Relaxed structures: CdHg4As2I4

One point defect at a time was put into CdHg4As2I4: Cd vacancy; Hg-on-Cd antisite; As-on-Hg antisite (site 3 of 4). The perfect cell has 44 atoms. Its lattice was held, and the atoms relaxed.

CdHg4As2I4 (P21), relaxed in r2SCAN:
{"group": "P2_1", "cell": {"a": 8.081, "b": 13.184, "c": 8.193, "beta": 116.84}, "sites": [["As", "2a", 0.1489, 0.4248, 0.8673], ["As", "2a", 0.1923, 0.047, 0.7863], ["Cd", "2a", 0.4971, 0.2811, 0.4974], ["Hg", "2a", 0.018, 0.9966, 0.4532], ["Hg", "2a", 0.0284, 0.9684, 0.9548], ["Hg", "2a", 0.174, 0.2357, 0.8313], ["Hg", "2a", 0.4714, 0.4935, 0.0618], ["I", "2a", 0.1741, 0.1853, 0.2439], ["I", "2a", 0.2097, 0.7561, 0.59], ["I", "2a", 0.3807, 0.7567, 0.1282], ["I", "2a", 0.3842, 0.4876, 0.4329]]}

A neutral Hg-on-Cd antisite in CdHg4As2I4 (P21), 44-atom cell, relaxed in r2SCAN:
44
Lattice="4.3674 0 7.3191 0 13.1839 0 -11.7946 0 7.2861" pbc="T T T"
Hg -0.405 12.769 0.321
As -2.356 0.619 1.549
I 0.501 9.018 1.785
I -3.217 9.961 2.986
I 1.491 13.006 3.156
Hg -1.54 6.543 3.309
Cd 2.171 10.286 3.638
Cd -5.887 3.712 3.675
Hg 2.177 3.693 3.653
Hg -2.181 13.132 3.983
I -5.215 6.435 4.15
I -0.522 3.356 4.327
I -4.203 2.45 5.519
As -1.359 7.208 5.745
Hg -9.759 9.703 6.06
Hg -1.684 9.695 6.071
As -10.101 12.195 6.317
As -2.026 12.188 6.328
I -6.307 9.993 6.361
I 1.768 9.984 6.378
Hg 0.803 6.509 6.848
Hg -7.278 6.516 6.854
Hg -3.299 6.167 6.985
Hg -4.12 12.766 7.624
Hg -8.22 13.103 7.746
Hg -0.14 13.092 7.751
I -9.211 3.397 8.196
I -1.122 3.398 8.256
As -5.398 5.604 8.282
As 2.676 5.597 8.284
Hg -5.744 3.113 8.537
Hg 2.327 3.106 8.544
As -6.065 0.625 8.857
I -3.209 9.035 9.087
I -6.927 9.97 10.293
I -2.214 13.026 10.464
Hg -5.243 6.548 10.627
Cd -1.541 10.303 10.941
Hg -5.893 13.141 11.292
I -8.898 6.45 11.454
I -4.21 3.368 11.637
I -7.938 2.432 12.815
As -5.068 7.216 13.061
Hg -7.019 6.173 14.282

A neutral Hg-on-Cd antisite in CdHg4As2I4 (P21), 44-atom cell, relaxed in PBEsol:
44
Lattice="4.3462 0 7.2802 0 12.9101 0 -11.6027 0 7.167" pbc="T T T"
As -2.44 0.602 1.6
I 0.572 8.774 1.766
I -3.092 9.775 2.971
Hg -1.441 6.485 3.176
I 1.36 12.711 3.179
Cd -5.829 3.617 3.603
Hg 2.119 3.617 3.63
Cd -5.774 10.07 3.575
Hg -2.2 0.03 4.035
I -4.998 6.282 4.044
I -0.568 3.303 4.258
I -4.177 2.355 5.456
As -1.192 7.052 5.611
Hg -9.577 9.504 5.978
Hg -1.611 9.494 6.025
I -6.164 9.76 6.311
As -2.055 11.945 6.341
As -10.02 11.956 6.292
I 1.801 9.75 6.367
Hg -6.919 6.49 6.56
Hg 1.057 6.49 6.588
Hg -11.018 5.932 6.833
Hg -3.037 5.924 6.892
Hg -4.21 12.392 7.56
Hg 3.768 12.397 7.613
Hg -8.302 0.032 7.849
Hg -0.328 0.016 7.889
I -9.07 3.303 8.053
I -1.095 3.301 8.148
As -5.198 5.501 8.11
As 2.765 5.494 8.149
Hg -5.649 3.052 8.422
Hg 2.311 3.046 8.464
As -6.062 0.609 8.832
I -3.057 8.798 8.992
I -6.718 9.783 10.204
Hg -5.048 6.492 10.416
I -2.254 12.736 10.408
Cd -9.405 10.05 10.798
Hg -5.825 0.041 11.269
I -8.592 6.301 11.271
I -4.162 3.319 11.498
I -7.838 2.327 12.668
As -4.813 7.061 12.852

A neutral As-on-Hg antisite (site 3 of 4) in CdHg4As2I4 (P21), 44-atom cell, relaxed in r2SCAN:
44
Lattice="4.3674 0 7.3191 0 13.1839 0 -11.7946 0 7.2861" pbc="T T T"
Hg -0.347 12.912 0.343
As -2.342 0.677 1.576
I 0.557 9.034 1.875
I -3.122 9.86 3.157
I 1.65 13.008 3.205
Hg -1.573 6.54 3.32
Cd -5.903 3.762 3.655
Hg -2.059 0.075 4.054
I -5.327 6.493 4.171
I -0.488 3.447 4.284
I -4.166 2.544 5.481
As -1.465 7.3 5.742
As -2.812 9.368 5.966
Hg -9.833 9.697 6.099
As -1.895 11.934 6.242
I -6.415 9.999 6.29
As -10.09 12.216 6.308
I 1.877 9.938 6.466
Hg 0.824 6.857 6.83
Hg -7.312 6.465 6.926
Hg -3.243 5.953 7.01
Hg -3.944 12.775 7.514
Hg -0.06 13.027 7.667
Hg -8.125 13.061 7.679
I -1.191 3.461 8.224
I -9.171 3.383 8.251
As -5.396 5.554 8.323
As 2.573 5.675 8.273
Hg 2.233 3.167 8.481
Hg -5.748 3.061 8.556
As -5.946 0.555 8.782
I -2.999 9.038 8.873
I -6.846 9.9 10.271
I -2.149 13.057 10.473
Hg -5.284 6.448 10.701
Cd -1.527 10.379 10.91
Cd -9.575 3.729 10.977
Cd -9.534 10.284 10.992
Hg -5.839 13.089 11.238
I -8.921 6.461 11.457
I -4.196 3.325 11.658
I -7.892 2.529 12.848
As -5.099 7.197 13.122
Hg -7.07 6.182 14.33

A neutral As-on-Hg antisite (site 3 of 4) in CdHg4As2I4 (P21), 44-atom cell, relaxed in PBEsol:
44
Lattice="4.3462 0 7.2802 0 12.9101 0 -11.6027 0 7.167" pbc="T T T"
Hg -0.472 12.6 0.371
As -2.406 0.656 1.659
I 0.586 8.801 1.862
I -3.055 9.688 3.128
I 1.571 12.767 3.149
Hg -1.471 6.45 3.266
Cd 2.18 3.646 3.67
Hg -2.013 0.133 4.128
I -5.092 6.331 4.068
I -0.521 3.37 4.225
I -4.14 2.396 5.393
As -1.291 7.192 5.674
As -2.808 9.144 5.924
Hg -9.682 9.486 6.008
I -6.275 9.758 6.236
As -1.879 11.606 6.243
As -10.002 11.978 6.244
I 1.964 9.824 6.415
Hg -6.986 6.436 6.628
Hg 1.075 6.89 6.644
Hg -11.105 5.912 6.925
Hg -2.951 5.753 6.977
Hg -3.968 12.404 7.449
Hg -8.126 12.856 7.687
Hg -0.182 12.727 7.808
I -9.017 3.341 8.112
I -1.175 3.329 8.105
As -5.2 5.481 8.141
As 2.63 5.58 8.196
Hg -5.643 3.025 8.399
Hg 2.181 3.111 8.423
As -5.905 0.548 8.71
I -2.909 8.777 8.797
I -6.644 9.721 10.146
I -2.254 12.772 10.405
Hg -5.162 6.361 10.507
Cd -9.318 10.09 10.806
Cd -1.465 10.15 10.814
Cd -1.495 3.655 10.857
Hg -5.747 12.876 11.163
I -8.648 6.333 11.319
I -4.154 3.283 11.508
I -7.776 2.439 12.719
As -4.893 7.025 12.929
